Relaxed structures: Zr4CoGa

In Zr4CoGa, every Co atom was replaced by Fe, Ni, Ru or Rh. Each began in the structure of Zr4CoGa, and the atoms and the lattice relaxed within its symmetry.

Zr4CoGa (P4/mcc), relaxed in PBEsol (VASP):
{"group": "P4/mcc", "cell": {"a": 6.491, "c": 5.351}, "sites": [["Co", "2a", 0, 0, 0.25], ["Ga", "2c", 0.5, 0.5, 0.25], ["Zr", "8m", 0.1502, 0.3252, 0]]}

Zr4FeGa (P4/mcc), relaxed in r2SCAN (VASP):
{"group": "P4/mcc", "cell": {"a": 6.497, "c": 5.609}, "sites": [["Fe", "2a", 0, 0, 0.25], ["Ga", "2c", 0.5, 0.5, 0.25], ["Zr", "8m", 0.154, 0.315, 0]]}

Zr4FeGa (P4/mcc), relaxed in PBEsol (VASP):
{"group": "P4/mcc", "cell": {"a": 6.458, "c": 5.448}, "sites": [["Fe", "2a", 0, 0, 0.25], ["Ga", "2c", 0.5, 0.5, 0.25], ["Zr", "8m", 0.1505, 0.3205, 0]]}

Zr4NiGa (P4/mcc), relaxed in r2SCAN (VASP):
{"group": "P4/mcc", "cell": {"a": 6.623, "c": 5.312}, "sites": [["Ga", "2c", 0.5, 0.5, 0.25], ["Ni", "2a", 0, 0, 0.25], ["Zr", "8m", 0.1519, 0.3331, 0]]}

Zr4NiGa (P4/mcc), relaxed in PBEsol (VASP):
{"group": "P4/mcc", "cell": {"a": 6.571, "c": 5.22}, "sites": [["Ga", "2c", 0.5, 0.5, 0.25], ["Ni", "2a", 0, 0, 0.25], ["Zr", "8m", 0.151, 0.3334, 0]]}

Zr4RuGa (P4/mcc), relaxed in PBEsol (VASP):
{"group": "P4/mcc", "cell": {"a": 6.511, "c": 5.575}, "sites": [["Ga", "2c", 0.5, 0.5, 0.25], ["Ru", "2a", 0, 0, 0.25], ["Zr", "8m", 0.1558, 0.3292, 0]]}

Zr4RhGa (P4/mcc), relaxed in PBEsol (VASP):
{"group": "P4/mcc", "cell": {"a": 6.578, "c": 5.421}, "sites": [["Ga", "2c", 0.5, 0.5, 0.25], ["Rh", "2a", 0, 0, 0.25], ["Zr", "8m", 0.1552, 0.3355, 0]]}

Zr4RhGa (P4/mcc), held on the lattice of Zr4CoGa, relaxed in r2SCAN (VASP):
{"group": "P4/mcc", "cell": {"a": 6.544, "c": 5.452}, "sites": [["Ga", "2c", 0.5, 0.5, 0.25], ["Rh", "2a", 0, 0, 0.25], ["Zr", "8m", 0.1558, 0.3367, 0]]}

Zr4RhGa (P4/mcc), held on the lattice of Zr4CoGa, relaxed in PBEsol (VASP):
{"group": "P4/mcc", "cell": {"a": 6.491, "c": 5.351}, "sites": [["Ga", "2c", 0.5, 0.5, 0.25], ["Rh", "2a", 0, 0, 0.25], ["Zr", "8m", 0.155, 0.3377, 0]]}
